Relaxed structures: Au4Ag5

Films of Au4Ag5 with (110) faces were cut to different thicknesses. Each has the bulk's composition, and bare surfaces. Indices refer to the conventional cell of the ordered crystal (I4/mmm). On the cubic axes of the simpler crystal in which Ag and Au aren't told apart, (110) is of the type {100}. The in-plane lattice was held at the bulk's, and all atoms relaxed.

Au4Ag5 (I4/mmm), relaxed in PBEsol (GPAW):
{"group": "I4/mmm", "cell": {"a": 8.649, "c": 4.066}, "sites": [["Ag", "2a", 0, 0, 0], ["Ag", "8h", 0.1663, 0.1663, 0.5], ["Au", "8i", 0, 0.3309, 0]]}

The (110) surface of Au4Ag5 (I4/mmm), 6.1 Å film, relaxed in r2SCAN (VASP):
9
Lattice="6.5094 -0.0015 0 -1.2938 3.8963 0 0 0 17.062" pbc="T T F"
Ag 0 0 6.467
Au 3.893 1.293 6.548
Au 1.322 2.602 6.548
Ag 1.914 0.635 8.531
Ag -0.647 1.948 8.531
Ag 3.302 3.259 8.531
Au 3.893 1.293 10.514
Au 1.322 2.602 10.514
Ag 0 0 10.595

The (110) surface of Au4Ag5 (I4/mmm), 6.1 Å film, relaxed in PBEsol (GPAW):
9
Lattice="6.4452 -0.0019 0 -1.2813 3.8586 0 0 0 17.062" pbc="T T F"
Ag 0 0 6.501
Au 3.86 1.282 6.56
Au 1.303 2.575 6.56
Ag 1.901 0.631 8.531
Ag -0.641 1.929 8.531
Ag 3.262 3.225 8.531
Au 3.86 1.282 10.502
Au 1.303 2.575 10.502
Ag 0 0 10.561

The (110) surface of Au4Ag5 (I4/mmm), 12.2 Å film, relaxed in r2SCAN (VASP):
18
Lattice="6.5094 -0.0015 0 -1.2938 3.8963 0 0 0 23.1629" pbc="T T F"
Ag 0 0 6.413
Au 3.893 1.293 6.489
Au 1.322 2.602 6.489
Ag 1.932 0.642 8.495
Ag -0.647 1.948 8.463
Ag 3.283 3.253 8.495
Au 3.92 1.302 10.538
Au 1.295 2.593 10.538
Ag 0 0 10.552
Au 1.942 0.645 12.625
Ag -0.647 1.948 12.611
Au 3.274 3.25 12.625
Ag 0 0 14.699
Ag 3.93 1.305 14.668
Ag 1.285 2.59 14.668
Au 1.969 0.654 16.674
Au 3.246 3.241 16.674
Ag -0.647 1.948 16.75

The (110) surface of Au4Ag5 (I4/mmm), 12.2 Å film, relaxed in PBEsol (GPAW):
18
Lattice="6.4452 -0.0019 0 -1.2813 3.8586 0 0 0 23.1629" pbc="T T F"
Ag 0 0 6.475
Au 3.86 1.282 6.533
Au 1.304 2.575 6.533
Ag 1.916 0.636 8.522
Ag -0.641 1.929 8.496
Ag 3.248 3.221 8.522
Au 3.884 1.29 10.545
Au 1.28 2.567 10.545
Ag 0 0 10.559
Au 1.921 0.638 12.618
Ag -0.641 1.929 12.604
Au 3.243 3.219 12.618
Ag 3.889 1.291 14.64
Ag 1.275 2.565 14.64
Ag 0 0 14.667
Au 1.945 0.646 16.63
Au 3.219 3.211 16.63
Ag -0.641 1.929 16.687

The (110) surface of Au4Ag5 (I4/mmm), 18.3 Å film, relaxed in r2SCAN (VASP):
27
Lattice="6.5094 -0.0015 0 -1.2938 3.8963 0 0 0 29.2637" pbc="T T F"
Ag 0 0 6.39
Au 3.893 1.293 6.463
Au 1.323 2.602 6.463
Ag -0.647 1.948 8.433
Ag 1.931 0.641 8.465
Ag 3.284 3.253 8.465
Ag 0 0 10.517
Au 3.918 1.301 10.505
Au 1.297 2.594 10.505
Au 1.941 0.645 12.586
Ag -0.647 1.948 12.577
Au 3.274 3.25 12.586
Ag 0 0 14.632
Ag 3.91 1.298 14.632
Ag 1.306 2.597 14.632
Au 1.941 0.645 16.678
Ag -0.647 1.948 16.687
Au 3.274 3.25 16.678
Ag 0 0 18.747
Au 3.918 1.301 18.759
Au 1.297 2.594 18.759
Ag 1.931 0.641 20.798
Ag -0.647 1.948 20.831
Ag 3.284 3.253 20.798
Au 3.893 1.293 22.801
Au 1.323 2.602 22.801
Ag 0 0 22.873

The (110) surface of Au4Ag5 (I4/mmm), 18.3 Å film, relaxed in PBEsol (GPAW):
27
Lattice="6.4452 -0.0019 0 -1.2813 3.8586 0 0 0 29.2637" pbc="T T F"
Ag 0 0 6.474
Au 3.859 1.281 6.532
Au 1.305 2.575 6.532
Ag 1.915 0.636 8.519
Ag -0.641 1.929 8.491
Ag 3.249 3.221 8.519
Ag 0 0 10.55
Au 3.883 1.289 10.539
Au 1.281 2.567 10.539
Au 1.921 0.638 12.607
Ag -0.641 1.929 12.595
Au 3.243 3.219 12.607
Ag 0 0 14.632
Ag 3.875 1.287 14.632
Ag 1.289 2.57 14.632
Au 1.921 0.638 16.657
Ag -0.641 1.929 16.669
Au 3.243 3.219 16.657
Ag 0 0 18.714
Au 3.883 1.289 18.725
Au 1.281 2.567 18.725
Ag 1.915 0.636 20.745
Ag 3.249 3.221 20.745
Ag -0.641 1.929 20.772
Au 3.859 1.281 22.731
Au 1.305 2.575 22.731
Ag 0 0 22.79
